Relaxed structures: CaPdF6

In CaPdF6, one Ca atom in 4 was replaced by Sc, La or Lu. All runs used one cell of 32 atoms, in which the atoms and the lattice relaxed.

Sc substituting for Ca in CaPdF6 (R-3), 1 in 4, spin-polarized, relaxed in PBEsol (VASP):
{"group": "R-3", "cell": {"a": 10.44, "c": 14.421}, "sites": [["Ca", "9d", 0, 0.5, 0.5], ["F", "18f", 0.0037, 0.1503, 0.0777], ["F", "18f", 0.0062, 0.3461, 0.931], ["F", "18f", 0.0226, 0.8355, 0.2518], ["F", "18f", 0.0299, 0.1721, 0.419], ["Pd", "3a", 0, 0, 0], ["Pd", "9e", 0, 0.5, 0], ["Sc", "3b", 0, 0, 0.5]]}

La substituting for Ca in CaPdF6 (R-3), 1 in 4, spin-polarized, relaxed in PBEsol (VASP) (doubtful):
{"group": "R-3", "cell": {"a": 10.501, "c": 14.79}, "sites": [["Ca", "9d", 0, 0.5, 0.5], ["F", "18f", 0.0046, 0.8546, 0.9244], ["F", "18f", 0.005, 0.6419, 0.0854], ["F", "18f", 0.0051, 0.1787, 0.4056], ["F", "18f", 0.0137, 0.8268, 0.2586], ["La", "3b", 0, 0, 0.5], ["Pd", "3a", 0, 0, 0], ["Pd", "9e", 0, 0.5, 0]]}

Lu substituting for Ca in CaPdF6 (R-3), 1 in 4, spin-polarized, relaxed in PBEsol (VASP):
{"group": "R-3", "cell": {"a": 10.509, "c": 14.533}, "sites": [["Ca", "9d", 0, 0.5, 0.5], ["F", "18f", 0.0003, 0.8523, 0.9231], ["F", "18f", 0.0028, 0.351, 0.9246], ["F", "18f", 0.0186, 0.8314, 0.2548], ["F", "18f", 0.0212, 0.1754, 0.4149], ["Lu", "3b", 0, 0, 0.5], ["Pd", "3a", 0, 0, 0], ["Pd", "9e", 0, 0.5, 0]]}
